Tetragonal Sc3Ti3Ru2Al4 from first principles

Sc3Ti3Ru2Al4 was built from Sc3RuAl2 (P4/mmm) by replacing 50% of the Sc by Ti in an ordered pattern.

How was it computed?
Structure relaxed by r2SCAN in our DFT code. Relaxed separately: the hybrid HSE06 (our DFT code) and PBEsol (our DFT code).

Computing times, on virtual CPUs of a shared AMD EPYC server
Method | k-points | One run
r2SCAN (our DFT code) | 7×7×7 | 77 s on 1 CPU
r2SCAN (GPAW) | 7×7×7 | not given
PBEsol (our DFT code) | 7×7×7 | 62 s on 1 CPU
mBEEF (VASP) | 7×7×7 | not given
r2SCAN+D3(BJ)-ATM (our DFT code) | 7×7×7 | 56 s on 2 CPUs
HSE06 (our DFT code) | 7×7×7 | 85 s on 12 CPUs
One run is the wall time to compute the 12-atom cell from scratch, at fixed geometry with those k-points, plus any analysis of its bands, orbitals and charges, which differs between methods.

HSE06 tends to make a metal's bands too wide and its moments too large, so a GGA is often nearer to measurement. The density of states is a broadened average over interpolated bands, and can be 20% or more from the value at the Fermi level itself.

Where are the atoms?
data_Sc3Ti3Ru2Al4
_symmetry_space_group_name_H-M 'I4/mmm'
_symmetry_Int_Tables_number 139
_cell_length_a 4.536
_cell_length_b 4.536
_cell_length_c 19.485
_cell_angle_alpha 90
_cell_angle_beta 90
_cell_angle_gamma 90
loop_
_atom_site_label
_atom_site_fract_x
_atom_site_fract_y
_atom_site_fract_z
Al1 0 0.5 0.0872
Sc1 0 0 0
Ti1 0 0 0.5
Ti2 0 0 0.1762
Sc2 0 0 0.3283
Ru1 0 0.5 0.25

What does the calculation predict?
Formation energy (eV/atom): r2SCAN gives −0.523, HSE06 gives −0.561, PBEsol gives −0.477
Volume per atom (Å³): r2SCAN gives 16.71, HSE06 gives 16.58, PBEsol gives 16.38
Bulk modulus (GPa): HSE06 gives 123, PBEsol gives 120
Density of states within 0.4 eV of E_F (states/eV per atom): r2SCAN gives 0.73, HSE06 gives 0.53, PBEsol gives 0.79

It has no band gap in r2SCAN. It has none in HSE06 either.

What is known of its stability?
At 0 K, r2SCAN finds no imaginary vibration at the zone centre, though the machine-learned potential SevenNet-0 finds it unstable, with imaginary vibration in a supercell of 48 atoms (down to 51i cm⁻¹). Its r2SCAN energy of mixing from Sc3RuAl2 and Ti3RuAl2 in the P4/mmm structure is +26 meV/atom.